Ru3RhCo6 (P3m1)

This crystal was modelled from Ir3RhCo6 (P3m1; itself made from Co by substitution) by replacing Ir by Ru.

How was it computed?
Our DFT code relaxed the cell in PBEsol, with our DFT code's soft PAW datasets, plane waves to 420 eV, Gaussian smearing of 0.1 eV. That geometry also served for r2SCAN (VASP). A copy was also relaxed with the machine-learned potential MACE-MPA-0.

Computing times, on virtual CPUs of a shared AMD EPYC server
Method | k-points | One run
PBEsol (our DFT code) | 13×13×2 | 2.1 min on 2 CPUs
r2SCAN (VASP) | 13×13×2 | not given
MACE-MPA-0 | n/a | under 1 s on 1 CPU
One run is the wall time to compute the 10-atom cell from scratch, at fixed geometry with those k-points, plus any analysis of its bands, orbitals and charges, which differs between methods.

Bulk Ru3RhCo6 was computed with parallel spins. At its relaxed geometry under PBEsol, one antiparallel start ends within 15 meV per magnetic atom, so the true order is left open.

Where are the atoms?
The crystal is trigonal, P3m1 (No. 156), with a = 2.592 Å, c = 20.144 Å. Its sites are Co 1b (1/3, 2/3, 0.0473), 1b (1/3, 2/3, 0.2484), 1b (1/3, 2/3, 0.4500), 1c (2/3, 1/3, 0.5441), 1b (1/3, 2/3, 0.8569), 1c (2/3, 1/3, 0.9520); Rh 1b (1/3, 2/3, 0.6477); Ru 1c (2/3, 1/3, 0.1481), 1c (2/3, 1/3, 0.3487), 1c (2/3, 1/3, 0.7568).

What is known of its stability?
At 0 K, MACE-MPA-0 finds no imaginary vibration at the zone centre. In PBEsol it is unstable against its elements.

What does the calculation predict?
Property | Method and value
Formation energy (eV/atom) | MACE-MPA-0 gives 0.118
Spin moment per atom (μB) | r2SCAN gives 1.01
Volume per atom (Å³) | MACE-MPA-0 gives 12.33
Bulk modulus (GPa) | MACE-MPA-0 gives 226

PBEsol in the program VASP has no result, as it failed a test of convergence. The hybrid HSEsol in our DFT code has no result, as its electronic state failed the program's own checks.